Relaxed structures: MoCrSi2

Films of MoCrSi2 with (001) faces were cut to different thicknesses. Each has the bulk's composition, and bare surfaces. The in-plane lattice was held at the bulk's, and all atoms relaxed.

MoCrSi2 (P21), spin-polarized, relaxed in PBEsol (Quantum ESPRESSO):
{"group": "P2_1", "cell": {"a": 4.707, "b": 4.735, "c": 4.711, "beta": 90.7}, "sites": [["Cr", "2a", 0.1115, 0.3615, 0.8548], ["Mo", "2a", 0.3849, 0.1356, 0.3641], ["Si", "2a", 0.0959, 0.8507, 0.6722], ["Si", "2a", 0.3958, 0.6523, 0.1421]]}

The (001) surface of MoCrSi2 (P21), 4.7 Å film, spin-polarized, relaxed in PBEsol (Quantum ESPRESSO):
8
Lattice="4.7357 0 0 0 4.7069 0 0 0 16.4368" pbc="T T F"
Mo 3.157 1.487 6.731
Si 3.959 3.845 6.725
Si 0.817 1.916 7.415
Cr 1.539 4.158 7.77
Cr 3.906 0.672 8.667
Si 3.185 2.913 9.022
Si 1.591 0.985 9.712
Mo 0.789 3.343 9.706

The (001) surface of MoCrSi2 (P21), 9.4 Å film, spin-polarized, relaxed in PBEsol (Quantum ESPRESSO):
16
Lattice="4.7357 0 0 0 4.7069 0 0 0 21.1428" pbc="T T F"
Mo 3.146 1.513 6.741
Si 4.03 3.893 6.705
Si 0.837 2.032 7.496
Cr 1.622 4.315 7.538
Cr 4.053 0.675 8.744
Si 3.04 2.974 8.919
Si 1.601 0.506 9.823
Mo 0.614 2.956 9.941
Mo 2.982 1.935 11.202
Si 3.969 4.385 11.319
Si 0.672 1.917 12.223
Cr 1.685 4.216 12.398
Cr 3.99 0.576 13.605
Si 3.205 2.859 13.646
Si 1.662 0.998 14.438
Mo 0.778 3.379 14.402

The (001) surface of MoCrSi2 (P21), 14.1 Å film, spin-polarized, relaxed in PBEsol (Quantum ESPRESSO):
24
Lattice="4.7357 0 0 0 4.7069 0 0 0 25.8487" pbc="T T F"
Mo 3.149 1.52 6.743
Si 4.029 3.896 6.722
Si 0.837 2.024 7.477
Cr 1.623 4.308 7.551
Cr 4.057 0.681 8.751
Si 3.044 2.976 8.928
Si 1.601 0.531 9.807
Mo 0.621 2.959 9.941
Mo 3.002 1.914 11.211
Si 4.029 4.375 11.372
Cr 1.709 4.299 12.24
Si 0.713 1.981 12.263
Cr 4.077 0.653 13.609
Si 3.081 2.971 13.585
Si 1.662 0.577 14.477
Mo 0.635 3.038 14.637
Mo 2.989 1.993 15.907
Si 3.969 4.422 16.042
Si 0.676 1.977 16.921
Cr 1.689 4.272 17.098
Cr 3.991 0.645 18.298
Si 3.205 2.928 18.371
Si 1.661 1.056 19.127
Mo 0.781 3.433 19.105
